Relaxed structures: Ba2FeNbO6

In Ba2FeNbO6, every Ba atom was replaced by Sr or Pb. Each began in the structure of Ba2FeNbO6, and the atoms and the lattice relaxed within its symmetry.

Sr2FeNbO6 (P4/mmm), spin-polarized, unstable to distortion according to a learned potential, relaxed in PBEsol (VASP):
{"group": "P4/mmm", "cell": {"a": 3.926, "c": 7.883}, "sites": [["Fe", "1a", 0, 0, 0], ["Nb", "1b", 0, 0, 0.5], ["O", "2e", 0, 0.5, 0.5], ["O", "2f", 0, 0.5, 0], ["O", "2g", 0, 0, 0.2523], ["Sr", "2h", 0.5, 0.5, 0.2211]]}

Pb2FeNbO6 (P4/mmm), spin-polarized, unstable to distortion according to a learned potential, relaxed in PBEsol (VASP):
{"group": "P4/mmm", "cell": {"a": 3.951, "c": 7.92}, "sites": [["Fe", "1a", 0, 0, 0], ["Nb", "1b", 0, 0, 0.5], ["O", "2e", 0, 0.5, 0.5], ["O", "2f", 0, 0.5, 0], ["O", "2g", 0, 0, 0.2508], ["Pb", "2h", 0.5, 0.5, 0.2186]]}

Sr2FeNbO6 (P4/mmm), held on the lattice of Ba2FeNbO6, spin-polarized, relaxed in PBEsol (VASP):
{"group": "P4/mmm", "cell": {"a": 3.983, "c": 8.204}, "sites": [["Fe", "1a", 0, 0, 0], ["Nb", "1b", 0, 0, 0.5], ["O", "2e", 0, 0.5, 0.5], ["O", "2f", 0, 0.5, 0], ["O", "2g", 0, 0, 0.2594], ["Sr", "2h", 0.5, 0.5, 0.2193]]}
